LuVBiO (Pmma)

This crystal was modelled from LuVAsO (Pmc21) by replacing As by Bi.

r2SCAN: meta-GGA DFT (our DFT code), gave the structure
PBEsol: plane-wave DFT (our DFT code), relaxed for itself
SevenNet-l3i5: machine-learned potential, relaxed for itself

Computing times, on virtual CPUs of a shared AMD EPYC server
Method | k-points | One run
r2SCAN (our DFT code) | 5×4×4 | 1.9 min on 2 CPUs
r2SCAN (VASP) | 5×4×4 | not given
PBEsol (our DFT code) | 5×4×4 | 71 s on 2 CPUs
SCAN+rVV10 (VASP) | 5×4×4 | not given
r2SCAN+D3(BJ) (our DFT code) | 5×4×4 | 48 s on 2 CPUs
HSE06 (VASP) | 3×2×2 | not given
SevenNet-l3i5 | n/a | under 1 s on 1 CPU
PBEsol+DMFT (w2dynamics) | 8×6×6 | not given
One run is the wall time to compute the 16-atom cell from scratch, at fixed geometry with those k-points, plus any analysis of its bands, orbitals and charges, which differs between methods. DMFT's k-points and times are for primitive cells, which can have fewer atoms, and one run covers its bands and all the iterations of its loop.

Bulk LuVBiO was computed with one antiparallel order, which can lower its symmetry. At its relaxed geometry under PBEsol, the parallel order ends about 145 meV per magnetic atom higher, and no other order was tried.

The crystal is orthorhombic (Pmma). Its 16-atom cell in POSCAR format:
LuVBiO
1.0
0 0 -6.1649
-4.062 -6.7071 0
-4.062 6.7071 0
O V Bi Lu
4 4 4 4
Direct
0.9722 0.6052 0.8948
0.4722 0.3948 0.1052
0.9722 0.1052 0.3948
0.4722 0.8948 0.6052
0.7222 0.5 0
0.2222 0.5 0
0.7222 0 0.5
0.2222 0 0.5
0.4722 0.8664 0.1336
0.9722 0.6336 0.3664
0.4722 0.3664 0.6336
0.9722 0.1336 0.8664
0.9722 0.9027 0.0973
0.4722 0.5973 0.4027
0.9722 0.4027 0.5973
0.4722 0.0973 0.9027

At 0 K, PBEsol finds it unstable, with imaginary vibration at the zone centre (down to 73i cm⁻¹).

Property | r2SCAN | PBEsol | SevenNet-l3i5
Formation energy (eV/atom) | −1.635 | −1.336 | n/a
Volume per atom (Å³) | 20.99 | 20.15 | 20.63

It has no band gap in r2SCAN. The hybrid HSE06 in our DFT code has no result, as its electronic state failed the program's own checks. The hybrid B1WC in the program VASP has no result, as it ends with partly filled bands, in which exact exchange at long range can trap a run. Dynamical mean-field theory (PBEsol+DMFT in w2dynamics; U = 5.8 eV and J = 0.64 eV on V d; a static U of 8 eV on O p; no 4f states) describes the paramagnet at 600 K. Such results depend on U and J, and some true Mott insulators stay metals. The paramagnet is a bad metal, in which d electrons of V scatter too strongly to form quasiparticles, so it has no mass enhancement. It has unscreened d moments of up to 3.0 μB.